Relaxed structures: HgZn2S3

In HgZn2S3, one S atom in 18 (site 5 of 6) was replaced by P or Se. All runs used one cell of 36 atoms, in which the atoms and the lattice relaxed.

HgZn2S3 (P3m1), relaxed in r2SCAN (VASP):
{"group": "P3m1", "cell": {"a": 3.908, "c": 19.594}, "sites": [["Hg", "1b", "1/3", "2/3", 0.8282], ["Hg", "1c", "2/3", "1/3", 0.0145], ["S", "1b", "1/3", "2/3", 0.2998], ["S", "1b", "1/3", "2/3", 0.6144], ["S", "1b", "1/3", "2/3", 0.956], ["S", "1c", "2/3", "1/3", 0.1431], ["S", "1c", "2/3", "1/3", 0.4571], ["S", "1c", "2/3", "1/3", 0.7704], ["Zn", "1b", "1/3", "2/3", 0.1806], ["Zn", "1b", "1/3", "2/3", 0.4956], ["Zn", "1c", "2/3", "1/3", 0.3381], ["Zn", "1c", "2/3", "1/3", 0.6522]]}

P substituting for S (site 5 of 6) in HgZn2S3 (P3m1), 1 in 18, relaxed in r2SCAN (VASP):
{"group": "P31m", "cell": {"a": 6.759, "c": 19.632}, "sites": [["Hg", "1a", 0, 0, 0.0098], ["Hg", "2b", "1/3", "2/3", 0.0172], ["Hg", "3c", 0, 0.3154, 0.8275], ["P", "1a", 0, 0, 0.7688], ["S", "1a", 0, 0, 0.1409], ["S", "1a", 0, 0, 0.458], ["S", "2b", "1/3", "2/3", 0.1448], ["S", "2b", "1/3", "2/3", 0.4564], ["S", "2b", "1/3", "2/3", 0.7722], ["S", "3c", 0, 0.3322, 0.2999], ["S", "3c", 0, 0.3355, 0.6139], ["S", "3c", 0, 0.3401, 0.9562], ["Zn", "1a", 0, 0, 0.3394], ["Zn", "1a", 0, 0, 0.6502], ["Zn", "2b", "1/3", "2/3", 0.3375], ["Zn", "2b", "1/3", "2/3", 0.653], ["Zn", "3c", 0, 0.3296, 0.1809], ["Zn", "3c", 0, 0.3355, 0.4952]]}

P substituting for S (site 5 of 6) in HgZn2S3 (P3m1), 1 in 18, relaxed in PBEsol (VASP):
{"group": "P31m", "cell": {"a": 6.718, "c": 19.492}, "sites": [["Hg", "1a", 0, 0, 0.9896], ["Hg", "2b", "1/3", "2/3", 0.9835], ["Hg", "3c", 0, 0.6831, 0.1723], ["P", "1a", 0, 0, 0.2308], ["S", "1a", 0, 0, 0.5422], ["S", "1a", 0, 0, 0.8592], ["S", "2b", "1/3", "2/3", 0.2271], ["S", "2b", "1/3", "2/3", 0.5435], ["S", "2b", "1/3", "2/3", 0.8558], ["S", "3c", 0, 0.6609, 0.0437], ["S", "3c", 0, 0.6645, 0.3859], ["S", "3c", 0, 0.6676, 0.7002], ["Zn", "1a", 0, 0, 0.3496], ["Zn", "1a", 0, 0, 0.6613], ["Zn", "2b", "1/3", "2/3", 0.3466], ["Zn", "2b", "1/3", "2/3", 0.6625], ["Zn", "3c", 0, 0.6651, 0.505], ["Zn", "3c", 0, 0.6698, 0.8194]]}

Se substituting for S (site 5 of 6) in HgZn2S3 (P3m1), 1 in 18, relaxed in r2SCAN (VASP):
{"group": "P31m", "cell": {"a": 6.782, "c": 19.657}, "sites": [["Hg", "1a", 0, 0, 0.9887], ["Hg", "2b", "1/3", "2/3", 0.9821], ["Hg", "3c", 0, 0.6555, 0.1693], ["S", "1a", 0, 0, 0.543], ["S", "1a", 0, 0, 0.8583], ["S", "2b", "1/3", "2/3", 0.2305], ["S", "2b", "1/3", "2/3", 0.5442], ["S", "2b", "1/3", "2/3", 0.8547], ["S", "3c", 0, 0.6615, 0.0421], ["S", "3c", 0, 0.6648, 0.3873], ["S", "3c", 0, 0.6677, 0.7002], ["Se", "1a", 0, 0, 0.229], ["Zn", "1a", 0, 0, 0.3531], ["Zn", "1a", 0, 0, 0.6613], ["Zn", "2b", "1/3", "2/3", 0.3484], ["Zn", "2b", "1/3", "2/3", 0.6629], ["Zn", "3c", 0, 0.6648, 0.5059], ["Zn", "3c", 0, 0.67, 0.8189]]}

Se substituting for S (site 5 of 6) in HgZn2S3 (P3m1), 1 in 18, relaxed in PBEsol (VASP):
{"group": "P31m", "cell": {"a": 6.743, "c": 19.517}, "sites": [["Hg", "1a", 0, 0, 0.9885], ["Hg", "2b", "1/3", "2/3", 0.9828], ["Hg", "3c", 0, 0.6547, 0.1692], ["S", "1a", 0, 0, 0.543], ["S", "1a", 0, 0, 0.8584], ["S", "2b", "1/3", "2/3", 0.2302], ["S", "2b", "1/3", "2/3", 0.5439], ["S", "2b", "1/3", "2/3", 0.8552], ["S", "3c", 0, 0.6621, 0.042], ["S", "3c", 0, 0.665, 0.387], ["S", "3c", 0, 0.6674, 0.7001], ["Se", "1a", 0, 0, 0.2283], ["Zn", "1a", 0, 0, 0.3527], ["Zn", "1a", 0, 0, 0.6619], ["Zn", "2b", "1/3", "2/3", 0.3486], ["Zn", "2b", "1/3", "2/3", 0.6628], ["Zn", "3c", 0, 0.6656, 0.5059], ["Zn", "3c", 0, 0.6694, 0.8192]]}
